Relaxed structures: Ag2FeGeTe4

In Ag2FeGeTe4, every Fe atom was replaced by Cr, Mn or Ni. Each began in the structure of Ag2FeGeTe4, and the atoms and the lattice relaxed within its symmetry.

Ag2MnGeTe4 (I-42m), spin-polarized, not the ground state, unstable to distortion according to a learned potential, relaxed in PBEsol (VASP):
{"group": "I-42m", "cell": {"a": 7.79, "c": 6.473}, "sites": [["Ag", "4c", 0, 0.5, 0], ["Ge", "2a", 0, 0, 0], ["Mn", "2b", 0, 0, 0.5], ["Te", "8i", 0.1921, 0.1921, 0.752]]}
